Relaxed structures: Ga2Al3As5

In Ga2Al3As5, every As atom was replaced by P or Sb. Each began in the structure of Ga2Al3As5, and the atoms and the lattice relaxed within its symmetry.

Ga2Al3As5 (Cm), relaxed in optPBE-vdW (VASP):
{"group": "Cm", "cell": {"a": 13.501, "b": 4.074, "c": 9.972, "beta": 119.53}, "sites": [["Al", "2a", 0.1999, 0, 0.8], ["Al", "2a", 0.2993, 0.5, 0.1999], ["Al", "2a", 0.4, 0, 0.5997], ["As", "2a", 0.1002, 0.5, 0.6514], ["As", "2a", 0.2009, 0, 0.0503], ["As", "2a", 0.3011, 0.5, 0.4504], ["As", "2a", 0.3991, 0, 0.8485], ["As", "2a", 0.4991, 0.5, 0.2498], ["Ga", "2a", 0.0001, 0, 0.9999], ["Ga", "2a", 0.1004, 0.5, 0.4003]]}

Ga2Al3P5 (Cm), relaxed in PBEsol (our DFT code):
{"group": "Cm", "cell": {"a": 12.802, "b": 3.861, "c": 9.454, "beta": 119.52}, "sites": [["Al", "2a", 0.0999, 0.5, 0.3995], ["Al", "2a", 0.2003, 0, 0.8], ["Al", "2a", 0.3, 0.5, 0.2005], ["Ga", "2a", 0.4002, 0, 0.6009], ["Ga", "2a", 0.4998, 0.5, 0.9993], ["P", "2a", 0, 0, 0.7501], ["P", "2a", 0.0994, 0.5, 0.1489], ["P", "2a", 0.2001, 0, 0.5496], ["P", "2a", 0.3002, 0.5, 0.9503], ["P", "2a", 0.4, 0, 0.351]]}

Ga2Al3P5 (Cm), relaxed in optPBE-vdW (VASP):
{"group": "Cm", "cell": {"a": 12.943, "b": 3.904, "c": 9.56, "beta": 119.52}, "sites": [["Al", "2a", 0.1999, 0, 0.8], ["Al", "2a", 0.2995, 0.5, 0.1999], ["Al", "2a", 0.4, 0, 0.5998], ["Ga", "2a", 0, 0, 0.9999], ["Ga", "2a", 0.1002, 0.5, 0.4001], ["P", "2a", 0.1001, 0.5, 0.6511], ["P", "2a", 0.2008, 0, 0.0503], ["P", "2a", 0.3009, 0.5, 0.4503], ["P", "2a", 0.3992, 0, 0.8487], ["P", "2a", 0.4992, 0.5, 0.2498]]}

Ga2Al3P5 (Cm), relaxed in HSE06 (our DFT code):
{"group": "Cm", "cell": {"a": 12.835, "b": 3.868, "c": 9.48, "beta": 119.48}, "sites": [["Al", "2a", 0.0999, 0.5, 0.3998], ["Al", "2a", 0.2003, 0, 0.8], ["Al", "2a", 0.3, 0.5, 0.2001], ["Ga", "2a", 0.4, 0, 0.6003], ["Ga", "2a", 0.4999, 0.5, 0.9997], ["P", "2a", 0.0003, 0, 0.7501], ["P", "2a", 0.1001, 0.5, 0.1501], ["P", "2a", 0.1997, 0, 0.5497], ["P", "2a", 0.2998, 0.5, 0.95], ["P", "2a", 0.4, 0, 0.35]]}

Ga2Al3Sb5 (Cm), relaxed in PBEsol (our DFT code):
{"group": "Cm", "cell": {"a": 14.398, "b": 4.344, "c": 10.632, "beta": 119.53}, "sites": [["Al", "2a", 0.0999, 0.5, 0.3993], ["Al", "2a", 0.2005, 0, 0.8001], ["Al", "2a", 0.3, 0.5, 0.2009], ["Ga", "2a", 0.4003, 0, 0.6013], ["Ga", "2a", 0.4996, 0.5, 0.9987], ["Sb", "2a", 0.0987, 0.5, 0.1477], ["Sb", "2a", 0.2006, 0, 0.5496], ["Sb", "2a", 0.3008, 0.5, 0.9507], ["Sb", "2a", 0.4001, 0, 0.3519], ["Sb", "2a", 0.4996, 0.5, 0.7498]]}

Ga2Al3Sb5 (Cm), relaxed in optPBE-vdW (VASP):
{"group": "Cm", "cell": {"a": 14.647, "b": 4.42, "c": 10.817, "beta": 119.54}, "sites": [["Al", "2a", 0.1, 0.5, 0.3999], ["Al", "2a", 0.2005, 0, 0.8001], ["Al", "2a", 0.3, 0.5, 0.2004], ["Ga", "2a", 0.4, 0, 0.6004], ["Ga", "2a", 0.4997, 0.5, 0.9994], ["Sb", "2a", 0.0001, 0, 0.75], ["Sb", "2a", 0.0998, 0.5, 0.1496], ["Sb", "2a", 0.1999, 0, 0.5497], ["Sb", "2a", 0.3, 0.5, 0.9502], ["Sb", "2a", 0.4, 0, 0.3503]]}

Ga2Al3P5 (Cm), held on the lattice of Ga2Al3As5, relaxed in PBEsol (our DFT code):
{"group": "Cm", "cell": {"a": 13.295, "b": 4.011, "c": 9.818, "beta": 119.53}, "sites": [["Al", "2a", 0.1, 0.5, 0.3999], ["Al", "2a", 0.2004, 0, 0.8001], ["Al", "2a", 0.3, 0.5, 0.2003], ["Ga", "2a", 0.4, 0, 0.6004], ["Ga", "2a", 0.4998, 0.5, 0.9995], ["P", "2a", 0.0002, 0, 0.7501], ["P", "2a", 0.0999, 0.5, 0.1497], ["P", "2a", 0.1998, 0, 0.5497], ["P", "2a", 0.3, 0.5, 0.9501], ["P", "2a", 0.4, 0, 0.3502]]}

Ga2Al3P5 (Cm), held on the lattice of Ga2Al3As5, relaxed in optPBE-vdW (VASP):
{"group": "Cm", "cell": {"a": 13.5, "b": 4.074, "c": 9.971, "beta": 119.53}, "sites": [["Al", "2a", 0.0999, 0.5, 0.4004], ["Al", "2a", 0.2004, 0, 0.8], ["Al", "2a", 0.3002, 0.5, 0.1997], ["Ga", "2a", 0.0001, 0, 0.0006], ["Ga", "2a", 0.3997, 0, 0.5996], ["P", "2a", 0.0011, 0, 0.7504], ["P", "2a", 0.1016, 0.5, 0.1525], ["P", "2a", 0.1985, 0, 0.5497], ["P", "2a", 0.2986, 0.5, 0.9494], ["P", "2a", 0.3998, 0, 0.3478]]}

Ga2Al3P5 (Cm), held on the lattice of Ga2Al3As5, relaxed in HSE06 (our DFT code):
{"group": "Cm", "cell": {"a": 13.33, "b": 4.016, "c": 9.846, "beta": 119.47}, "sites": [["Al", "2a", 0.1999, 0, 0.8], ["Al", "2a", 0.2997, 0.5, 0.2], ["Al", "2a", 0.4, 0, 0.6], ["Ga", "2a", 0, 0, 0.0001], ["Ga", "2a", 0.1001, 0.5, 0.4], ["P", "2a", 0.1001, 0.5, 0.6506], ["P", "2a", 0.2004, 0, 0.0501], ["P", "2a", 0.3005, 0.5, 0.4502], ["P", "2a", 0.3995, 0, 0.8493], ["P", "2a", 0.4996, 0.5, 0.2498]]}
